Computed properties of HfZrV2Si4 (Pm)

HfZrV2Si4 was modelled from HfZrTi2Si4 (Pm; itself made from TiSi by substitution) by replacing Ti by V.

How was it computed?
The geometry is from LDA (Quantum ESPRESSO, 50 Ry cutoff) under symmetry constraints. Single-point runs followed with r2SCAN (VASP). Values from the machine-learned potential PET-OMat-S and PBEsol (VASP) follow a separate relaxation.

Computing times, on virtual CPUs of a shared server
Method | k-points | One run
LDA (Quantum ESPRESSO) | 7×9×5 | 1.9 min on 8 CPUs
PBEsol (VASP) | 7×9×5 | not given
r2SCAN (VASP) | 7×9×5 | not given
PET-OMat-S | n/a | under 1 s on 1 CPU
One run is the wall time to compute the 8-atom cell from scratch, at fixed geometry with those k-points, plus any analysis of its bands, orbitals and charges, which differs between methods.

The density of states is a broadened average over interpolated bands, and can be 20% or more from the value at the Fermi level itself.

What does the calculation predict?
Formation energy (eV/atom): LDA gives −0.675, PET-OMat-S gives −0.613, PBEsol gives −0.682
Volume per atom (Å³): LDA gives 14.58, PET-OMat-S gives 15.29, PBEsol gives 14.92
Bulk modulus (GPa): PET-OMat-S gives 155
Density of states at E_F (states/eV per atom): LDA gives 0.65, r2SCAN gives 0.57, PBEsol gives 0.66

It has no band gap in LDA, and the states at the Fermi level are mainly V d.

What is known of its stability?
At 0 K, PET-OMat-S finds no imaginary vibration in a supercell of 64 atoms.

Where are the atoms?
The crystal is monoclinic (Pm). Its primitive cell in fractional coordinates:
a, b, c = 5.003, 3.654, 6.382 Å; α, β, γ = 90°, 90.15°, 90°
Si 0.8544 0.5 0.5707
Si 0.1428 0 0.4845
Si 0.3549 0 0.9283
Si 0.643 0.5 0.0167
V 0.3742 0.5 0.6735
V 0.8715 0 0.825
Zr 0.1301 0.5 0.1758
Hf 0.6292 0 0.3255